Relaxed structures: Ti3Ni2AgAl15

In Ti3Ni2AgAl15, every Ti atom was replaced by Nb or Mo. Each began in the structure of Ti3Ni2AgAl15, and the atoms and the lattice relaxed within its symmetry.

Nb3Ni2AgAl15 (Cm), relaxed in PBEsol:
{"group": "Cm", "cell": {"a": 5.038, "b": 8.74, "c": 15.165, "beta": 96.42}, "sites": [["Ag", "2a", 0.0717, 0.5, 0.713], ["Al", "2a", 0.1503, 0, 0.4397], ["Al", "2a", 0.2553, 0, 0.8387], ["Al", "2a", 0.3832, 0.5, 0.5872], ["Al", "2a", 0.43, 0, 0.2908], ["Al", "2a", 0.4919, 0.5, 0.99], ["Al", "4b", 0.1449, 0.3351, 0.4397], ["Al", "4b", 0.2926, 0.3208, 0.8386], ["Al", "4b", 0.353, 0.1768, 0.5873], ["Al", "4b", 0.4301, 0.3334, 0.2913], ["Al", "4b", 0.4977, 0.1649, 0.99], ["Nb", "2a", 0.213, 0.5, 0.1407], ["Nb", "4b", 0.2128, 0.1667, 0.1413], ["Ni", "4b", 0.0712, 0.1666, 0.7115]]}

Nb3Ni2AgAl15 (Cm), relaxed in HSE06:
{"group": "Cm", "cell": {"a": 5.069, "b": 8.781, "c": 15.181, "beta": 96.44}, "sites": [["Ag", "2a", 0.4279, 0, 0.287], ["Al", "2a", 0.0086, 0, 0.0097], ["Al", "2a", 0.0699, 0.5, 0.7092], ["Al", "2a", 0.1146, 0, 0.4128], ["Al", "2a", 0.2493, 0.5, 0.1617], ["Al", "2a", 0.3495, 0.5, 0.5599], ["Al", "4b", 0.003, 0.335, 0.0096], ["Al", "4b", 0.0699, 0.1666, 0.7087], ["Al", "4b", 0.1478, 0.3223, 0.4127], ["Al", "4b", 0.2046, 0.1816, 0.1618], ["Al", "4b", 0.3549, 0.1651, 0.5599], ["Nb", "2a", 0.2875, 0, 0.8591], ["Nb", "4b", 0.2875, 0.3333, 0.8583], ["Ni", "4b", 0.4287, 0.3334, 0.2892]]}

Mo3Ni2AgAl15 (Cm), relaxed in PBEsol:
{"group": "Cm", "cell": {"a": 4.954, "b": 8.578, "c": 15.08, "beta": 96.1}, "sites": [["Ag", "2a", 0.4285, 0, 0.2854], ["Al", "2a", 0.0018, 0, 0.0035], ["Al", "2a", 0.0735, 0.5, 0.7158], ["Al", "2a", 0.1205, 0, 0.4137], ["Al", "2a", 0.2395, 0.5, 0.1572], ["Al", "2a", 0.3523, 0.5, 0.5639], ["Al", "4b", 0.0733, 0.1665, 0.7155], ["Al", "4b", 0.146, 0.3248, 0.4137], ["Al", "4b", 0.2095, 0.1767, 0.1573], ["Al", "4b", 0.3563, 0.1654, 0.5638], ["Al", "4b", 0.4984, 0.1659, 0.0037], ["Mo", "2a", 0.2873, 0, 0.8599], ["Mo", "4b", 0.2859, 0.3333, 0.8596], ["Ni", "4b", 0.429, 0.3334, 0.2866]]}
